Sr2HfNiO6 (P4/mmm)

Sr2HfNiO6 was modelled from Sr2HfNiO6 (Fm-3m) by rearranging the Ni and Hf atoms into a pattern of space group P4/mmm.

Method
The geometry is from r2SCAN (VASP, 520 eV cutoff) under symmetry constraints. Values from PBEsol (VASP) and the machine-learned potential PET-OMat-S follow a separate relaxation.

Computing times, on virtual CPUs of a shared Intel Xeon server
Method | k-points | One run
r2SCAN (VASP) | 8×8×4 | not given
r2SCAN (GPAW) | 8×8×4 | 15 min on 8 CPUs
PBEsol (VASP) | 8×8×4 | not given
MS0 (VASP) | 8×8×4 | not given
PET-OMat-S | n/a | under 1 s on 1 CPU
PBEsol+DMFT (w2dynamics) | 8×8×4 | not given
One run is the wall time to compute the 10-atom cell from scratch, at fixed geometry with those k-points, plus any analysis of its bands, orbitals and charges, which differs between methods. DMFT's k-points and times are for primitive cells, which can have fewer atoms, and one run covers its bands and all the iterations of its loop.

r2SCAN tends to overstate a metal's moments. r2SCAN often misses the gap of magnetic compounds like this one. The density of states is a broadened average over interpolated bands, and can be 20% or more from the value at the Fermi level itself. The spins were started parallel, and another order may lie lower. The k-mesh alone can make changes of about 3% in the density of states, so its trend here is hardly resolved. A review of the runs doubts the density of states, as the average over energy may be far from the value at the Fermi level itself, and can even change the other way.

Structure
data_Sr2HfNiO6
_symmetry_space_group_name_H-M 'P4/mmm'
_symmetry_Int_Tables_number 123
_cell_length_a 4.015
_cell_length_b 4.015
_cell_length_c 7.766
_cell_angle_alpha 90
_cell_angle_beta 90
_cell_angle_gamma 90
loop_
_atom_site_label
_atom_site_fract_x
_atom_site_fract_y
_atom_site_fract_z
O1 0 0.5 0.5
O2 0 0.5 0
O3 0.5 0.5 0.2353
Ni1 0.5 0.5 0
Hf1 0.5 0.5 0.5
Sr1 0 0 0.2289

Properties
Property | r2SCAN | PBEsol | PET-OMat-S
Formation energy (eV/atom) | −2.736 | −2.532 | n/a
Volume per atom (Å³) | 12.52 | 12.36 | 13.05
Bulk modulus (GPa) | n/a | n/a | 133
Density of states at E_F (states/eV per atom) | 0.40 | 0.90 | n/a

It has no band gap in r2SCAN, and the states at the Fermi level are mainly O p. The hybrid HSE06 in the program VASP has no result, as it failed a test of convergence. Dynamical mean-field theory (PBEsol+DMFT in w2dynamics; U = 8.9 eV and J = 0.93 eV on Ni d; a static U of 8 eV on O p) describes the paramagnet at 600 K. Such results depend on U and J, and some true Mott insulators stay metals. The paramagnet is a Fermi liquid. It has a mass enhancement of 1.2 and no large unscreened d moment.

Stability
At 0 K, PET-OMat-S finds it unstable, with imaginary vibration in a supercell of 40 atoms (down to 157i cm⁻¹).